Relaxed structures: LaNi6Ge4

One point defect at a time was put into LaNi6Ge4: Ge vacancy (10-fold site); N interstitial. The perfect cell has 33 atoms. Its lattice was held, and the atoms relaxed.

LaNi6Ge4 (P-6m2), relaxed in r2SCAN:
{"group": "P-6m2", "cell": {"a": 6.786, "c": 3.858}, "sites": [["Ge", "1c", "1/3", "2/3", 0], ["Ge", "3k", 0.3938, 0.1969, 0.5], ["La", "1a", 0, 0, 0], ["Ni", "3j", 0.5375, 0.075, 0], ["Ni", "3k", 0.2079, 0.4158, 0.5]]}

LaNi6Ge4 (P-6m2), relaxed in PBEsol:
{"group": "P-6m2", "cell": {"a": 6.756, "c": 3.829}, "sites": [["Ge", "1c", "1/3", "2/3", 0], ["Ge", "3k", 0.3924, 0.1962, 0.5], ["La", "1a", 0, 0, 0], ["Ni", "3j", 0.5374, 0.0747, 0], ["Ni", "3k", 0.2076, 0.4151, 0.5]]}

A neutral Ge vacancy (10-fold site) in LaNi6Ge4 (P-6m2), 33-atom cell, relaxed in r2SCAN:
32
Lattice="-3.393 -5.8769 3.8585 6.786 0 3.8585 -3.393 5.8769 3.8585" pbc="T T T"
Ni -1.275 -3.158 3.846
Ge -3.358 -1.986 3.872
Ge 3.355 -1.937 3.858
La 0.017 -0.01 3.858
Ni 3.341 0.426 3.94
Ni -2.07 2.737 3.862
Ni 2.097 2.683 3.871
Ge -3.379 3.643 5.721
Ni -1.225 4.679 5.725
Ge -1.276 -4.733 5.76
Ni -3.345 -3.455 5.79
Ni 3.529 -3.357 5.777
Ge 0.068 -2.405 5.816
Ni -2.074 -1.253 5.786
Ni -4.659 -1.228 5.788
Ni 4.691 -1.147 5.774
Ge -4.768 1.143 5.76
Ge -2.048 1.137 5.762
Ge 4.778 1.205 5.813
Ni -0.054 2.388 5.802
Ge 3.412 3.558 5.815
Ni 1.279 4.499 5.799
Ni 2.122 -1.278 5.85
Ge 1.942 1.105 5.854
La 3.227 -5.731 7.602
Ni -2.091 2.77 7.635
Ge -3.352 -1.976 7.704
Ni -3.438 0.404 7.651
Ni 3.381 0.424 7.713
Ni 2.056 2.731 7.717
Ni 1.324 -3.101 7.783
La -0.209 0.071 7.832

A neutral Ge vacancy (10-fold site) in LaNi6Ge4 (P-6m2), 33-atom cell, relaxed in PBEsol:
32
Lattice="-3.3778 -5.8505 3.8295 6.7556 0 3.8295 -3.3778 5.8505 3.8295" pbc="T T T"
Ni -1.269 -3.143 3.814
Ge -3.342 -1.974 3.844
Ge 3.338 -1.927 3.829
La 0.02 -0.011 3.829
Ni -2.062 2.723 3.832
Ni 2.087 2.671 3.845
Ni 3.346 0.427 3.892
Ge -1.272 -4.717 5.717
Ni -3.327 -3.446 5.745
Ni 3.458 -3.365 5.733
Ni -4.643 -1.22 5.744
Ni -2.057 -1.246 5.743
Ni 4.665 -1.157 5.731
Ge -4.758 1.144 5.721
Ge -2.025 1.131 5.719
Ge -3.367 3.623 5.685
Ni -1.235 4.652 5.682
Ge 0.071 -2.39 5.771
Ni 2.109 -1.257 5.807
Ge 1.934 1.104 5.803
Ge 4.764 1.188 5.769
Ni -0.043 2.389 5.758
Ge 3.386 3.549 5.767
Ni 1.265 4.538 5.755
La 3.225 -5.718 7.551
Ge -3.339 -1.969 7.645
Ni -3.407 0.404 7.606
Ni -2.075 2.739 7.597
Ni 1.324 -3.102 7.712
Ni 3.366 0.425 7.656
Ni 2.041 2.722 7.659
La -0.191 0.066 7.767

A neutral N interstitial in LaNi6Ge4 (P-6m2), 33-atom cell, relaxed in r2SCAN:
34
Lattice="-3.393 -5.8769 3.8585 6.786 0 3.8585 -3.393 5.8769 3.8585" pbc="T T T"
La 0.015 -0.018 0.051
Ni -1.282 -3.209 3.926
Ni 1.348 -3.178 3.9
Ge -3.353 -1.968 3.906
Ge 3.405 -1.919 3.924
La -0.008 0.022 3.921
Ni -3.412 0.415 3.91
Ni 3.366 0.495 3.904
Ni -2.247 2.621 3.915
Ge -0.289 3.751 3.915
Ge -1.392 -4.721 5.844
Ni -3.392 -3.449 5.794
Ni 3.443 -3.416 5.845
Ge 0.082 -2.323 5.786
Ni -4.66 -1.222 5.793
Ni -2.082 -1.246 5.835
Ni 2.156 -1.187 5.844
Ni 4.683 -1.214 5.844
Ge 4.781 1.134 5.817
Ge -2.014 1.182 5.821
Ge 2.008 1.182 5.833
Ge 1.423 -4.644 5.903
Ge -4.758 1.148 5.855
Ni 0.005 2.452 5.896
Ge 3.41 3.542 5.867
Ge -3.414 3.573 5.872
Ni -1.29 4.663 5.895
Ni 1.273 4.697 5.854
Ni -1.325 -3.086 7.753
Ni 1.315 -3.12 7.789
N -2.021 -1.167 7.774
La 0.008 0.005 7.774
Ni -3.335 0.396 7.795
Ni 2.046 2.714 7.779

A neutral N interstitial in LaNi6Ge4 (P-6m2), 33-atom cell, relaxed in PBEsol:
34
Lattice="-3.3778 -5.8505 3.8295 6.7556 0 3.8295 -3.3778 5.8505 3.8295" pbc="T T T"
La 0.015 -0.016 0.052
Ni -1.279 -3.188 3.898
Ni 1.341 -3.167 3.87
Ge -3.341 -1.962 3.875
Ge 3.386 -1.912 3.897
La -0.006 0.022 3.89
Ni -3.396 0.409 3.881
Ni 3.355 0.486 3.874
Ni -2.236 2.61 3.886
Ge -0.288 3.734 3.886
Ni -3.378 -3.437 5.749
Ge 0.076 -2.302 5.745
Ni -4.643 -1.214 5.748
Ge -1.39 -4.703 5.801
Ni 3.426 -3.407 5.799
Ni -2.072 -1.238 5.79
Ni 2.14 -1.18 5.802
Ni 4.664 -1.207 5.801
Ge -4.741 1.14 5.816
Ge 4.766 1.127 5.774
Ge -1.994 1.166 5.779
Ge 1.995 1.175 5.785
Ge 3.391 3.54 5.822
Ge -3.397 3.564 5.827
Ni 1.269 4.675 5.811
Ge 1.422 -4.633 5.856
Ni 0.005 2.437 5.853
Ni -1.287 4.644 5.852
Ni -1.33 -3.069 7.693
Ni 1.305 -3.105 7.731
N -1.99 -1.149 7.715
La 0.018 0.01 7.715
Ni -3.322 0.382 7.738
Ni 2.034 2.705 7.72
